Relaxed structures: LaRu2Ga3

One point defect at a time was put into LaRu2Ga3: Ru vacancy; La vacancy. The perfect cell has 36 atoms. Its lattice was held, and the atoms relaxed.

LaRu2Ga3 (P6/mmm), relaxed in r2SCAN+SOC:
{"group": "P6/mmm", "cell": {"a": 5.526, "c": 4.056}, "sites": [["Ga", "3g", 0, 0.5, 0.5], ["La", "1a", 0, 0, 0], ["Ru", "2c", "1/3", "2/3", 0]]}

A neutral Ru vacancy in LaRu2Ga3 (P6/mmm), 36-atom cell, relaxed in r2SCAN:
{"group": "R32", "cell": {"a": 9.573, "c": 24.331}, "sites": [["Ga", "18f", 0.0003, 0.1721, 0.9181], ["Ga", "18f", 0.0021, 0.1667, 0.2481], ["Ga", "18f", 0.0023, 0.1653, 0.416], ["La", "9d", 0, 0.6695, 0], ["La", "9e", 0, 0.6629, 0.5], ["Ru", "3b", 0, 0, 0.5], ["Ru", "6c", 0, 0, 0.1606], ["Ru", "6c", 0, 0, 0.3315], ["Ru", "9d", 0, 0.335, 0], ["Ru", "9e", 0, 0.3263, 0.5]]}

A neutral Ru vacancy in LaRu2Ga3 (P6/mmm), 36-atom cell, relaxed in PBEsol:
{"group": "R32", "cell": {"a": 9.46, "c": 24.357}, "sites": [["Ga", "18f", 0.0002, 0.1696, 0.9183], ["Ga", "18f", 0.0013, 0.1656, 0.4162], ["Ga", "18f", 0.0014, 0.1667, 0.2486], ["La", "9d", 0, 0.6691, 0], ["La", "9e", 0, 0.6637, 0.5], ["Ru", "3b", 0, 0, 0.5], ["Ru", "6c", 0, 0, 0.1625], ["Ru", "6c", 0, 0, 0.332], ["Ru", "9d", 0, 0.3363, 0], ["Ru", "9e", 0, 0.3284, 0.5]]}

A neutral La vacancy in LaRu2Ga3 (P6/mmm), 36-atom cell, relaxed in r2SCAN:
{"group": "R-3m", "cell": {"a": 9.573, "c": 24.331}, "sites": [["Ga", "18h", 0.0008, 0.5004, 0.7489], ["Ga", "18h", 0.0009, 0.5005, 0.4156], ["Ga", "18h", 0.0017, 0.5009, 0.9159], ["La", "3b", 0, 0, 0.5], ["La", "6c", 0, 0, 0.1625], ["La", "6c", 0, 0, 0.3332], ["Ru", "18f", 0, 0.3372, 0], ["Ru", "18g", 0, 0.3349, 0.5]]}

A neutral La vacancy in LaRu2Ga3 (P6/mmm), 36-atom cell, relaxed in PBEsol:
{"group": "R-3m", "cell": {"a": 9.46, "c": 24.357}, "sites": [["Ga", "18h", 0.0007, 0.5004, 0.4155], ["Ga", "18h", 0.0012, 0.5006, 0.7489], ["Ga", "18h", 0.0017, 0.5008, 0.916], ["La", "3b", 0, 0, 0.5], ["La", "6c", 0, 0, 0.164], ["La", "6c", 0, 0, 0.3334], ["Ru", "18f", 0, 0.3372, 0], ["Ru", "18g", 0, 0.3351, 0.5]]}

A neutral La vacancy in LaRu2Ga3 (P6/mmm), 36-atom cell, relaxed in r2SCAN+SOC:
{"group": "R-3m", "cell": {"a": 9.572, "c": 24.336}, "sites": [["Ga", "18h", 0.0007, 0.5004, 0.7489], ["Ga", "18h", 0.001, 0.5005, 0.4156], ["Ga", "18h", 0.0017, 0.5009, 0.9159], ["La", "3b", 0, 0, 0.5], ["La", "6c", 0, 0, 0.1625], ["La", "6c", 0, 0, 0.3332], ["Ru", "18f", 0, 0.3371, 0], ["Ru", "18g", 0, 0.3348, 0.5]]}
